Relaxed structures: GaAl2Sb3

In GaAl2Sb3, every Sb atom was replaced by P, As or Bi. Each began in the structure of GaAl2Sb3, and the atoms and the lattice relaxed within its symmetry.

GaAl2Bi3 (P3m1), held on the lattice of GaAl2Sb3, relaxed in PBEsol (VASP):
{"group": "P3m1", "cell": {"a": 4.353, "c": 10.636}, "sites": [["Al", "1b", "1/3", "2/3", 0.0002], ["Al", "1c", "2/3", "1/3", 0.6658], ["Bi", "1a", 0, 0, 0.583], ["Bi", "1b", "1/3", "2/3", 0.2509], ["Bi", "1c", "2/3", "1/3", 0.9167], ["Ga", "1a", 0, 0, 0.3334]]}
